Relaxed structures: LiGeNO

In LiGeNO, every Ge atom was replaced by Si, Sn or Pb. Each began in the structure of LiGeNO, and the atoms and the lattice relaxed within its symmetry.

LiSiNO (R3m), relaxed in SCAN+rVV10 (VASP):
{"group": "R3m", "cell": {"a": 2.911, "c": 15.325}, "sites": [["Li", "3a", 0, 0, 0.001], ["N", "3a", 0, 0, 0.139], ["O", "3a", 0, 0, 0.615], ["Si", "3a", 0, 0, 0.5112]]}

LiSnNO (R3m), relaxed in PBEsol (Quantum ESPRESSO):
{"group": "R3m", "cell": {"a": 3.349, "c": 16.272}, "sites": [["Li", "3a", 0, 0, 0.9997], ["N", "3a", 0, 0, 0.129], ["O", "3a", 0, 0, 0.6286], ["Sn", "3a", 0, 0, 0.5089]]}

LiSnNO (R3m), relaxed in SCAN+rVV10 (VASP):
{"group": "R3m", "cell": {"a": 3.347, "c": 16.115}, "sites": [["Li", "3a", 0, 0, 0.9998], ["N", "3a", 0, 0, 0.8711], ["O", "3a", 0, 0, 0.3711], ["Sn", "3a", 0, 0, 0.4918]]}

LiPbNO (R3m), relaxed in SCAN+rVV10 (VASP):
{"group": "R3m", "cell": {"a": 3.477, "c": 16.491}, "sites": [["Li", "3a", 0, 0, 0.0001], ["N", "3a", 0, 0, 0.8759], ["O", "3a", 0, 0, 0.3665], ["Pb", "3a", 0, 0, 0.4913]]}

LiSnNO (R3m), held on the lattice of LiGeNO, relaxed in r2SCAN (VASP):
{"group": "R3m", "cell": {"a": 3.068, "c": 15.722}, "sites": [["Li", "3a", 0, 0, 0.9983], ["N", "3a", 0, 0, 0.8783], ["O", "3a", 0, 0, 0.3678], ["Sn", "3a", 0, 0, 0.4894]]}

LiSnNO (R3m), held on the lattice of LiGeNO, relaxed in PBEsol (Quantum ESPRESSO):
{"group": "R3m", "cell": {"a": 3.068, "c": 15.784}, "sites": [["Li", "3a", 0, 0, 0.0015], ["N", "3a", 0, 0, 0.1212], ["O", "3a", 0, 0, 0.6324], ["Sn", "3a", 0, 0, 0.5111]]}

LiSnNO (R3m), held on the lattice of LiGeNO, relaxed in SCAN+rVV10 (VASP):
{"group": "R3m", "cell": {"a": 3.059, "c": 15.626}, "sites": [["Li", "3a", 0, 0, 0.0017], ["N", "3a", 0, 0, 0.1211], ["O", "3a", 0, 0, 0.6328], ["Sn", "3a", 0, 0, 0.5106]]}
